Relaxed structures: VCo4Ni3Si4

In VCo4Ni3Si4, one Ni atom in 6 (site 2 of 3) was replaced by Al or Mn. All runs used one cell of 24 atoms, in which the atoms and the lattice relaxed.

Al substituting for Ni (site 2 of 3) in VCo4Ni3Si4 (Pm), 1 in 6, relaxed in PBEsol:
24
Lattice="-5.0001 3.5264 0.0123 5.0001 3.5264 -0.0123 0.0021 3.5264 -7.426" pbc="T T T"
Ni -0.744 5.29 -6.961
Al -0.659 8.816 -6.834
Si 1.827 8.816 -6.695
Si 1.504 5.29 -6.584
Co 2.855 6.98 -5.849
Co -2.145 7.125 -5.837
Co 0.357 3.489 -5.283
Co 0.357 7.091 -5.283
Si -0.802 5.29 -4.714
Si 4.29 5.29 -4.36
Ni -3.145 5.29 -4.334
Ni 1.906 5.29 -4.283
V -1.744 3.623 -3.195
V -1.744 6.956 -3.195
Si 0.794 3.565 -2.917
Si 0.794 7.014 -2.917
Co -0.467 1.763 -2.004
Co -2.99 5.29 -1.846
Co -0.501 5.29 -1.829
Co 2.04 5.29 -1.813
Si 3.278 3.581 -0.757
Si -1.722 3.472 -0.745
Ni -4.156 3.515 -0.434
Ni 0.844 3.537 -0.446
